Relaxed structures: InGa5As5Sb

One point defect at a time was put into InGa5As5Sb: Ga vacancy (site 2 of 5); Cu interstitial. The perfect cell has 24 atoms. Its lattice was held, and the atoms relaxed.

InGa5As5Sb (Pm), relaxed in r2SCAN (VASP):
{"group": "Pm", "cell": {"a": 7.133, "b": 4.119, "c": 10.081, "beta": 90.05}, "sites": [["As", "1a", 0.3227, 0, 0.4196], ["As", "1a", 0.6629, 0, 0.0691], ["As", "1b", 0.1696, 0.5, 0.0915], ["As", "1b", 0.4982, 0.5, 0.7449], ["As", "1b", 0.8447, 0.5, 0.421], ["Ga", "1a", 0.0025, 0, 0.0136], ["Ga", "1a", 0.3439, 0, 0.6622], ["Ga", "1b", 0.1682, 0.5, 0.3384], ["Ga", "1b", 0.497, 0.5, 0.9926], ["Ga", "1b", 0.8228, 0.5, 0.6641], ["In", "1a", 0.6647, 0, 0.3286], ["Sb", "1a", 0.0028, 0, 0.7545]]}

InGa5As5Sb (Pm), relaxed in PBEsol (VASP):
{"group": "Pm", "cell": {"a": 7.126, "b": 4.108, "c": 10.071, "beta": 90.05}, "sites": [["As", "1a", 0.3228, 0, 0.4194], ["As", "1a", 0.663, 0, 0.0691], ["As", "1b", 0.17, 0.5, 0.0913], ["As", "1b", 0.4979, 0.5, 0.7451], ["As", "1b", 0.8451, 0.5, 0.4209], ["Ga", "1a", 0.0024, 0, 0.0143], ["Ga", "1a", 0.3437, 0, 0.6619], ["Ga", "1b", 0.1686, 0.5, 0.3378], ["Ga", "1b", 0.4969, 0.5, 0.9929], ["Ga", "1b", 0.8221, 0.5, 0.664], ["In", "1a", 0.6644, 0, 0.3284], ["Sb", "1a", 0.0031, 0, 0.7549]]}

A neutral Ga vacancy (site 2 of 5) in InGa5As5Sb (Pm), 24-atom cell, relaxed in r2SCAN (VASP):
23
Lattice="0 -8.2377 0 7.1326 -4.1189 0.0031 0.0044 4.1189 10.0811" pbc="T T T"
Ga 0.027 -4.086 0.206
Ga 0.027 -0.033 0.206
As 2.483 -8.125 0.605
As 2.483 -4.231 0.605
As 5.928 -10.297 0.904
As 5.904 -6.178 0.943
In 2.407 -8.232 3.206
In 2.407 -4.125 3.206
Ga 5.948 -6.178 3.397
Ga 5.93 -2.059 3.395
As 4.828 -8.238 4.239
As 1.119 -6.178 4.236
As 4.828 -4.119 4.239
As 1.135 -2.059 4.23
Ga 1.271 -6.178 6.682
Ga 4.603 -4.062 6.696
Ga 1.317 -2.059 6.667
Ga 4.603 -0.057 6.696
As 3.582 -6.178 7.535
Sb 7.075 -8.227 7.635
Sb 7.075 -4.13 7.635
As 3.53 -2.059 7.684
Ga 3.534 2.059 10.072

A neutral Ga vacancy (site 2 of 5) in InGa5As5Sb (Pm), 24-atom cell, relaxed in PBEsol (VASP):
23
Lattice="0 -8.2158 0 7.1257 -4.1079 0.0033 0.0046 4.1079 10.0711" pbc="T T T"
Ga 3.504 -2.054 0.022
Ga 0.042 -4.063 0.225
Ga 0.042 -0.045 0.225
As 2.518 -8.038 0.559
As 2.518 -4.286 0.559
As 5.923 -10.27 0.895
As 5.845 -6.162 0.919
In 2.409 -8.203 3.168
In 2.409 -4.121 3.168
Ga 5.937 -6.162 3.386
Ga 5.919 -2.054 3.385
As 4.815 -8.217 4.243
As 1.119 -6.162 4.226
As 4.815 -4.107 4.243
As 1.143 -2.054 4.204
Ga 1.345 -2.054 6.645
Ga 1.273 -6.162 6.675
Ga 4.579 -4.039 6.703
Ga 4.579 -0.069 6.703
As 3.581 -6.162 7.548
Sb 7.063 -8.195 7.635
Sb 7.063 -4.129 7.635
As 3.522 -2.054 7.774

A neutral Cu interstitial in InGa5As5Sb (Pm), 24-atom cell, relaxed in r2SCAN (VASP):
25
Lattice="0 -8.2377 0 7.1326 -4.1189 0.0031 0.0044 4.1189 10.0811" pbc="T T T"
Ga 0.044 -8.238 0.056
Ga 0.091 -4.119 0.223
As 2.46 -8.238 0.559
As 2.523 -4.119 0.622
As 5.985 -10.306 0.828
As 5.985 -6.169 0.828
In 2.485 -8.238 3.148
In 2.693 -4.119 3.222
Ga 6.021 -10.244 3.297
Ga 6.021 -6.231 3.297
As 4.879 -8.238 4.15
As 1.209 -6.099 4.13
As 1.209 -2.138 4.13
As 5.095 -4.119 4.237
Cu 0.529 0 5.108
Ga 4.698 -8.238 6.582
Ga 1.294 -6.169 6.637
Ga 1.294 -2.069 6.637
Ga 4.719 -4.119 6.67
As 3.609 -6.192 7.425
As 3.609 -2.045 7.425
Sb 7.118 -8.238 7.522
Sb 0.005 0 7.676
Ga 3.666 -6.171 9.912
Ga 3.666 -2.067 9.912

A neutral Cu interstitial in InGa5As5Sb (Pm), 24-atom cell, relaxed in PBEsol (VASP):
25
Lattice="0 -8.2158 0 7.1257 -4.1079 0.0033 0.0046 4.1079 10.0711" pbc="T T T"
Ga 0.038 -8.216 0.046
Ga 0.098 -4.108 0.241
As 2.45 -8.216 0.554
As 2.528 -4.108 0.631
As 5.974 -10.279 0.821
As 5.974 -6.152 0.821
In 2.467 -8.216 3.143
In 2.729 -4.108 3.229
Ga 6.02 -10.21 3.289
Ga 6.02 -6.222 3.289
As 4.862 -8.216 4.14
As 1.213 -6.072 4.121
As 1.213 -2.144 4.121
As 5.128 -4.108 4.251
Cu 0.514 0 5.103
Ga 4.69 -8.216 6.571
Ga 1.286 -6.16 6.624
Ga 1.286 -2.056 6.624
Ga 4.711 -4.108 6.677
As 3.599 -6.179 7.418
As 3.599 -2.036 7.418
Sb 7.108 -8.216 7.506
Sb 7.127 -4.108 7.686
Ga 3.66 -6.151 9.901
Ga 3.66 -2.064 9.901
